Relaxed structures: InScNAs

In InScNAs, every As atom was replaced by P or Sb. Each began in the structure of InScNAs, and the atoms and the lattice relaxed within its symmetry.

InScNP (P3m1), held on the lattice of InScNAs, relaxed in PBE (VASP):
{"group": "P3m1", "cell": {"a": 3.885, "c": 6.387}, "sites": [["In", "1a", 0, 0, 0.5408], ["N", "1a", 0, 0, 0.8927], ["P", "1c", "2/3", "1/3", 0.3685], ["Sc", "1c", "2/3", "1/3", 0.948]]}
